CsSiH3 (P21/m)

CsSiH3 was built from RbSiH3 (P21/m) by replacing Rb by Cs.

How was it computed?
r2SCAN: meta-GGA DFT (VASP), gave the structure
HSE06: hybrid DFT (VASP), at the r2SCAN geometry
PBEsol: plane-wave DFT (VASP), relaxed for itself
PET-OMAD-S: machine-learned potential, relaxed for itself

Computing times, on virtual CPUs of a shared Intel Xeon server
Method | k-points | One run
r2SCAN (VASP) | 6×5×4 | 4 min on 1 CPU
PBEsol (VASP) | 6×5×4 | 84 s on 1 CPU
rSCAN (VASP) | 6×5×4 | 2.5 min on 2 CPUs
SCAN+rVV10 (VASP) | 6×5×4 | 2.7 min on 2 CPUs
SCAN0 (VASP) | 3×3×2 | 2.3 min on 2 CPUs
HSE06 (VASP) | 3×3×2 | 1.9 min on 2 CPUs
PET-OMAD-S | n/a | under 1 s on 1 CPU
One run is the wall time to compute the 10-atom cell from scratch, at fixed geometry with those k-points, plus any analysis of its bands, orbitals and charges, which differs between methods.

Where are the atoms?
The crystal is monoclinic, P21/m (No. 11), with a = 5.146 Å, b = 5.833 Å, c = 7.457 Å, β = 108.3°. Its sites are H 2e (0.141, 1/4, 0.835), 4f (0.356, 0.058, 0.664); Si 2e (0.426, 1/4, 0.812); Cs 2e (0.111, 1/4, 0.244). Si has 3 H at 1.53 to 1.54 Å.

What does the calculation predict?
Property | Method and value
Band gap (eV) | r2SCAN gives 2.25, HSE06 gives 2.80, PBEsol gives 1.86
Formation energy (eV/atom) | r2SCAN gives −0.211, PBEsol gives −0.175, PET-OMAD-S gives −0.181
Volume per atom (Å³) | r2SCAN gives 21.26, PBEsol gives 19.68, PET-OMAD-S gives 19.42
Mean static permittivity | PBEsol gives 6.9
Bulk modulus (GPa) | r2SCAN gives 11, PBEsol gives 11, PET-OMAD-S gives 10
Harmonic-mean electron mass (m_e) | r2SCAN gives 0.706, PBEsol gives 0.870

In r2SCAN the gap is indirect; the valence edge is mainly Si p and Si s; the conduction edge is mainly Si p and Cs d. SCAN0 typically makes a semiconductor's gap 0.7 eV too wide. The hybrid SCAN0 in the program VASP disagrees on the band gap, giving 3.57 eV.

What is known of its stability?
At 0 K, r2SCAN finds no imaginary vibration at the zone centre.